Relaxed structures: MgLaNO

One point defect at a time was put into MgLaNO: O vacancy; Mg-on-La antisite; Cu interstitial. The perfect cell has 32 atoms. Its lattice was held, and the atoms relaxed.

A neutral O vacancy in MgLaNO (Pca21), 32-atom cell, relaxed in r2SCAN:
31
Lattice="-5.7467 0 -5.39 5.7467 0 -5.39 0 -8.116 0" pbc="T T T"
N -2.616 -1.191 -8.269
N 0.226 -6.964 -8.226
La 2.7 -6.862 -8.115
La -0.201 -1.189 -8.093
Mg -0.345 -4.888 -8.048
Mg 2.492 -3.246 -8.049
O -0.672 -4.716 -6.094
O -3.541 -3.416 -6.118
O 2.2 -3.404 -6.094
N -3.145 -6.914 -5.558
N 2.603 -6.907 -5.575
N -0.283 -1.203 -5.555
N 5.502 -1.215 -5.53
La -5.58 -6.861 -5.426
La 0.156 -6.877 -5.41
Mg 0.37 -3.228 -5.353
La -2.738 -1.245 -5.4
La 3.045 -1.236 -5.438
Mg -2.503 -4.886 -5.343
Mg 3.251 -4.884 -5.349
Mg -5.356 -3.257 -5.326
O -2.169 -4.705 -3.401
O 3.564 -4.707 -3.402
O 0.686 -3.409 -3.407
N 0.271 -6.924 -2.853
N -2.613 -1.201 -2.855
La 2.718 -6.872 -2.722
Mg -0.356 -4.889 -2.655
Mg 2.514 -3.225 -2.665
La -0.155 -1.248 -2.725
O -0.679 -4.704 -0.722

A neutral O vacancy in MgLaNO (Pca21), 32-atom cell, relaxed in PBEsol:
31
Lattice="-5.6981 0 -5.3471 5.6981 0 -5.3471 0 -8.1299 0" pbc="T T T"
N 0.232 -6.992 -8.164
N -2.579 -1.179 -8.209
La 2.688 -6.883 -8.053
Mg -0.32 -4.902 -7.992
Mg 2.479 -3.243 -7.996
La -0.188 -1.182 -8.031
O -3.499 -3.391 -6.054
O -0.653 -4.75 -6.033
O 2.19 -3.381 -6.036
N -3.128 -6.939 -5.521
N 2.571 -6.932 -5.536
N -0.291 -1.189 -5.52
N 5.448 -1.203 -5.482
La -5.545 -6.882 -5.384
La 0.142 -6.9 -5.369
La -2.727 -1.234 -5.36
La 3.007 -1.227 -5.397
Mg -2.5 -4.905 -5.306
Mg 3.206 -4.902 -5.313
Mg -5.326 -3.254 -5.277
Mg 0.348 -3.22 -5.316
O -2.164 -4.742 -3.361
O 3.522 -4.743 -3.361
O 0.666 -3.382 -3.366
N 0.278 -6.95 -2.834
N -2.585 -1.189 -2.836
La 2.708 -6.894 -2.703
La -0.145 -1.238 -2.702
Mg -0.335 -4.906 -2.64
Mg 2.511 -3.217 -2.649
O -0.66 -4.739 -0.703

A neutral Mg-on-La antisite in MgLaNO (Pca21), 32-atom cell, spin-polarized, relaxed in r2SCAN:
32
Lattice="-5.7467 0 -5.39 5.7467 0 -5.39 0 -8.116 0" pbc="T T T"
O 0.596 -3.392 -8.716
N 0.251 -6.917 -8.441
N -2.619 -1.198 -8.283
La 2.61 -6.835 -8.055
Mg 2.458 -3.212 -8.056
La -0.162 -1.177 -8.029
Mg -0.368 -4.959 -7.947
O 2.239 -3.379 -6.082
O -3.438 -3.398 -6.01
O -0.481 -5.005 -5.934
N -3.256 -6.879 -5.685
N 2.571 -6.86 -5.562
N -0.241 -1.265 -5.568
La -5.639 -6.871 -5.456
La -2.719 -1.158 -5.429
La 3.002 -1.226 -5.407
Mg -2.393 -4.973 -5.338
Mg 3.276 -4.846 -5.313
Mg 0.42 -3.342 -5.318
Mg -5.333 -3.244 -5.329
Mg 0.388 -6.775 -5.242
O -2.264 -4.718 -3.375
O 0.672 -3.388 -3.356
O 3.551 -4.697 -3.331
N 0.233 -6.886 -3.04
N -2.688 -1.17 -2.913
La 2.64 -6.851 -2.785
La -0.204 -1.184 -2.841
Mg -0.41 -4.899 -2.71
Mg 2.489 -3.215 -2.594
O -0.659 -4.702 -0.724
N -0.268 -1.234 -0.287

A neutral Mg-on-La antisite in MgLaNO (Pca21), 32-atom cell, spin-polarized, relaxed in PBEsol (doubtful):
32
Lattice="-5.6981 0 -5.3471 5.6981 0 -5.3471 0 -8.1299 0" pbc="T T T"
O 0.568 -3.371 -8.631
N 0.261 -6.945 -8.366
N -2.59 -1.194 -8.229
La 2.6 -6.866 -7.993
Mg 2.446 -3.213 -8.003
La -0.149 -1.168 -7.968
Mg -0.351 -4.98 -7.881
O 2.232 -3.353 -6.023
O -0.464 -5.02 -5.871
O -3.391 -3.372 -5.941
N -3.232 -6.9 -5.661
N 2.566 -6.892 -5.527
N -0.24 -1.221 -5.51
La -5.607 -6.888 -5.426
La 2.978 -1.216 -5.363
La -2.7 -1.144 -5.39
Mg -2.383 -4.99 -5.304
Mg 3.231 -4.864 -5.277
Mg 0.399 -3.322 -5.283
Mg -5.301 -3.232 -5.291
Mg 0.367 -6.846 -5.223
O -2.265 -4.761 -3.334
O 3.504 -4.735 -3.29
O 0.648 -3.366 -3.315
N 0.239 -6.916 -2.989
N -2.667 -1.166 -2.91
La 2.626 -6.878 -2.764
La -0.195 -1.178 -2.819
Mg -0.393 -4.92 -2.697
Mg 2.479 -3.215 -2.575
O -0.641 -4.727 -0.707
N -0.273 -1.217 -0.292

A neutral Cu interstitial in MgLaNO (Pca21), 32-atom cell, relaxed in r2SCAN:
33
Lattice="-5.7467 0 -5.39 5.7467 0 -5.39 0 -8.116 0" pbc="T T T"
O 0.678 -3.376 -8.765
O -2.235 -4.678 -8.67
N -2.613 -1.288 -8.198
La 0.096 -1.051 -8.241
N 0.189 -6.753 -8.053
Mg 2.467 -3.104 -7.993
N 2.892 -1.037 -7.961
Mg -0.442 -4.76 -7.939
La 2.515 -6.359 -7.617
O -3.646 -3.612 -6.153
O 2.257 -3.514 -6.071
O 5.062 -4.732 -6.013
O -0.723 -4.578 -6
La -2.423 -1.621 -5.912
N -0.026 -1.197 -5.701
N -2.905 -6.988 -5.609
La -5.467 -6.895 -5.461
La 2.956 -1.171 -5.429
La -0.054 -6.905 -5.314
N 2.578 -6.842 -5.334
Mg -2.508 -4.923 -5.281
Mg -5.394 -3.2 -5.331
Mg 0.46 -3.214 -5.334
Mg 3.323 -4.847 -5.162
Cu -2.872 -8.052 -4.076
O -2.199 -4.529 -3.37
O 0.562 -3.334 -3.382
N 0.276 -6.857 -2.67
La 2.76 -6.896 -2.744
Mg 2.355 -3.28 -2.712
La -0.283 -1.13 -2.715
Mg -0.385 -4.838 -2.579
N -0.278 -1.181 -0.264

A neutral Cu interstitial in MgLaNO (Pca21), 32-atom cell, relaxed in PBEsol:
33
Lattice="-5.6981 0 -5.3471 5.6981 0 -5.3471 0 -8.1299 0" pbc="T T T"
O 0.66 -3.351 -8.681
O -2.225 -4.714 -8.575
N -2.585 -1.27 -8.155
La 0.094 -1.052 -8.177
N 0.211 -6.782 -8.007
Mg -0.415 -4.788 -7.879
Mg 2.461 -3.098 -7.924
N 2.865 -1.013 -7.881
La 2.523 -6.396 -7.556
O -3.598 -3.59 -6.102
O 2.261 -3.475 -5.989
O 5.038 -4.77 -5.949
O -0.678 -4.648 -5.93
La -2.437 -1.593 -5.877
N -0.052 -1.195 -5.669
N -2.886 -7.021 -5.589
La -5.427 -6.919 -5.408
La 2.928 -1.164 -5.386
La -0.054 -6.929 -5.277
N 2.539 -6.864 -5.284
Mg -2.494 -4.944 -5.25
Mg -5.359 -3.193 -5.296
Mg 0.439 -3.208 -5.296
Mg 3.286 -4.864 -5.116
Cu -2.854 -8.062 -4.046
O -2.196 -4.562 -3.332
O 0.53 -3.304 -3.337
N 0.267 -6.883 -2.655
La 2.735 -6.916 -2.729
Mg 2.345 -3.269 -2.711
La -0.281 -1.117 -2.706
Mg -0.369 -4.857 -2.564
N -0.274 -1.168 -0.27
